Relaxed structures: PtAs2

Films of PtAs2 with (11-20) faces were cut to different thicknesses. Each has the bulk's composition, and bare surfaces. The in-plane lattice was held at the bulk's, and all atoms relaxed.

PtAs2 (P-3m1), relaxed in PBE (VASP):
{"group": "P-3m1", "cell": {"a": 3.638, "c": 4.972}, "sites": [["As", "2d", "1/3", "2/3", 0.7096], ["Pt", "1a", 0, 0, 0]]}

The (11-20) surface of PtAs2 (P-3m1), 3.6 Å film, relaxed in PBE (VASP):
6
Lattice="4.9724 0 0 0 6.3028 0 0 0 14.7925" pbc="T T F"
As 3.295 0.527 6.464
As 1.631 3.675 6.464
Pt 4.949 2.101 7.398
Pt 4.949 5.252 7.394
As 1.631 0.524 8.329
As 3.295 3.678 8.329

The (11-20) surface of PtAs2 (P-3m1), 5.4 Å film, relaxed in PBE (VASP):
9
Lattice="4.9724 0 0 0 6.3028 0 0 0 16.5849" pbc="T T F"
As 3.482 0.887 6.573
As 1.444 3.315 6.573
Pt 4.949 5.252 6.892
As 1.645 0.311 8.292
Pt 4.949 2.101 8.292
As 3.281 3.891 8.292
Pt 4.949 5.252 9.693
As 3.482 0.887 10.012
As 1.444 3.315 10.012

The (11-20) surface of PtAs2 (P-3m1), 7.2 Å film, relaxed in PBE (VASP):
12
Lattice="4.9724 0 0 0 6.3028 0 0 0 18.3774" pbc="T T F"
Pt 4.949 5.252 6.468
As 3.406 0.88 6.636
As 1.521 3.322 6.636
As 1.416 0.047 8.118
As 3.51 4.155 8.118
Pt 4.949 2.101 8.199
Pt 4.949 5.252 10.179
As 3.51 1.004 10.26
As 1.416 3.198 10.26
As 1.521 0.171 11.742
As 3.406 4.031 11.742
Pt 4.949 2.101 11.91

The (11-20) surface of PtAs2 (P-3m1), 9.0 Å film, relaxed in PBE (VASP):
15
Lattice="4.9724 0 0 0 6.3028 0 0 0 20.1699" pbc="T T F"
As 3.379 0.849 6.595
As 1.547 3.353 6.595
Pt 4.949 5.252 6.581
Pt 4.949 2.101 8.133
As 1.438 0.059 8.229
As 3.488 4.143 8.229
As 3.596 1.126 10.085
As 1.33 3.076 10.085
Pt 4.949 5.252 10.085
As 1.438 0.059 11.941
As 3.488 4.143 11.941
Pt 4.949 2.101 12.037
As 3.379 0.849 13.575
As 1.547 3.353 13.575
Pt 4.949 5.252 13.589
